Relaxed structures: CaNi3Si2

In CaNi3Si2, one Ca atom in 6 was replaced by Sr or Zr. All runs used one cell of 36 atoms, in which the atoms and the lattice relaxed.

CaNi3Si2 (P6/mmm), relaxed in r2SCAN+rVV10:
{"group": "P6/mmm", "cell": {"a": 5.15, "c": 3.571}, "sites": [["Ca", "1a", 0, 0, 0], ["Ni", "3g", 0, 0.5, 0.5], ["Si", "2c", "1/3", "2/3", 0]]}

Sr substituting for Ca in CaNi3Si2 (P6/mmm), 1 in 6, relaxed in r2SCAN:
{"group": "R-3m", "cell": {"a": 9.029, "c": 21.339}, "sites": [["Ca", "3b", 0, 0, 0.5], ["Ca", "6c", 0, 0, 0.1666], ["Ca", "6c", 0, 0, 0.3339], ["Ni", "18h", 0.0005, 0.5002, 0.9135], ["Ni", "18h", 0.0036, 0.5018, 0.2503], ["Ni", "18h", 0.0041, 0.5021, 0.4142], ["Si", "18f", 0, 0.3457, 0], ["Si", "18g", 0, 0.3402, 0.5], ["Sr", "3a", 0, 0, 0]]}

Sr substituting for Ca in CaNi3Si2 (P6/mmm), 1 in 6, relaxed in PBEsol:
{"group": "R-3m", "cell": {"a": 8.956, "c": 21.41}, "sites": [["Ca", "3b", 0, 0, 0.5], ["Ca", "6c", 0, 0, 0.1665], ["Ca", "6c", 0, 0, 0.3337], ["Ni", "18h", 0.0002, 0.5001, 0.9142], ["Ni", "18h", 0.0034, 0.5017, 0.2503], ["Ni", "18h", 0.0036, 0.5018, 0.4149], ["Si", "18f", 0, 0.3434, 0], ["Si", "18g", 0, 0.3381, 0.5], ["Sr", "3a", 0, 0, 0]]}

Sr substituting for Ca in CaNi3Si2 (P6/mmm), 1 in 6, relaxed in r2SCAN+rVV10:
{"group": "R-3m", "cell": {"a": 8.989, "c": 21.338}, "sites": [["Ca", "3b", 0, 0, 0.5], ["Ca", "6c", 0, 0, 0.1665], ["Ca", "6c", 0, 0, 0.3338], ["Ni", "18h", 0.0004, 0.5002, 0.9137], ["Ni", "18h", 0.0035, 0.5017, 0.2503], ["Ni", "18h", 0.0039, 0.502, 0.4144], ["Si", "18f", 0, 0.3452, 0], ["Si", "18g", 0, 0.3396, 0.5], ["Sr", "3a", 0, 0, 0]]}

Zr substituting for Ca in CaNi3Si2 (P6/mmm), 1 in 6, relaxed in r2SCAN:
{"group": "R-3m", "cell": {"a": 8.924, "c": 21.363}, "sites": [["Ca", "3b", 0, 0, 0.5], ["Ca", "6c", 0, 0, 0.1702], ["Ca", "6c", 0, 0, 0.3337], ["Ni", "18h", 0.0003, 0.5002, 0.0781], ["Ni", "18h", 0.0071, 0.5036, 0.7511], ["Ni", "18h", 0.0075, 0.5038, 0.5807], ["Si", "18f", 0, 0.3188, 0], ["Si", "18g", 0, 0.3268, 0.5], ["Zr", "3a", 0, 0, 0]]}

Zr substituting for Ca in CaNi3Si2 (P6/mmm), 1 in 6, relaxed in PBEsol:
{"group": "R-3m", "cell": {"a": 8.858, "c": 21.433}, "sites": [["Ca", "3b", 0, 0, 0.5], ["Ca", "6c", 0, 0, 0.17], ["Ca", "6c", 0, 0, 0.3339], ["Ni", "18h", 0.0002, 0.5001, 0.0793], ["Ni", "18h", 0.0069, 0.5035, 0.751], ["Ni", "18h", 0.0073, 0.5036, 0.5815], ["Si", "18f", 0, 0.3211, 0], ["Si", "18g", 0, 0.3286, 0.5], ["Zr", "3a", 0, 0, 0]]}

Zr substituting for Ca in CaNi3Si2 (P6/mmm), 1 in 6, relaxed in r2SCAN+rVV10:
{"group": "R-3m", "cell": {"a": 8.884, "c": 21.368}, "sites": [["Ca", "3b", 0, 0, 0.5], ["Ca", "6c", 0, 0, 0.1701], ["Ca", "6c", 0, 0, 0.3338], ["Ni", "18h", 0.0002, 0.5001, 0.0787], ["Ni", "18h", 0.0069, 0.5035, 0.7511], ["Ni", "18h", 0.0072, 0.5036, 0.5811], ["Si", "18f", 0, 0.32, 0], ["Si", "18g", 0, 0.3277, 0.5], ["Zr", "3a", 0, 0, 0]]}
